Relaxed structures: HfTi2N2O

One point defect at a time was put into HfTi2N2O: Ti vacancy (next to 5 N and 1 O); Ti-on-Hf antisite. The perfect cell has 30 atoms. Its lattice was held, and the atoms relaxed.

A neutral Ti vacancy (next to 5 N and 1 O) in HfTi2N2O (I4mm), 30-atom cell, relaxed in LDA (VASP):
{"group": "I4", "cell": {"a": 6.815, "c": 12.872}, "sites": [["Hf", "2a", 0, 0, 0.3415], ["Hf", "8c", 0.0988, 0.702, 0.8431], ["N", "2a", 0, 0, 0.5031], ["N", "2a", 0, 0, 0.8182], ["N", "8c", 0.0987, 0.6911, 0.0037], ["N", "8c", 0.0995, 0.6995, 0.3296], ["O", "2a", 0, 0, 0.1682], ["O", "8c", 0.097, 0.6951, 0.6673], ["Ti", "2a", 0, 0, 0.6556], ["Ti", "8c", 0.1027, 0.7095, 0.1551], ["Ti", "8c", 0.1137, 0.7005, 0.5038]]}

A neutral Ti-on-Hf antisite in HfTi2N2O (I4mm), 30-atom cell, relaxed in LDA (VASP):
{"group": "I4", "cell": {"a": 6.815, "c": 12.872}, "sites": [["Hf", "8c", 0.1029, 0.6979, 0.6397], ["N", "2a", 0, 0, 0.3008], ["N", "2a", 0, 0, 0.6278], ["N", "8c", 0.0985, 0.6986, 0.8027], ["N", "8c", 0.099, 0.7049, 0.1301], ["O", "2a", 0, 0, 0.9715], ["O", "8c", 0.0952, 0.6963, 0.4668], ["Ti", "2a", 0, 0, 0.1464], ["Ti", "2a", 0, 0, 0.4556], ["Ti", "2a", 0, 0, 0.8036], ["Ti", "8c", 0.1009, 0.7037, 0.3012], ["Ti", "8c", 0.1017, 0.7101, 0.958]]}
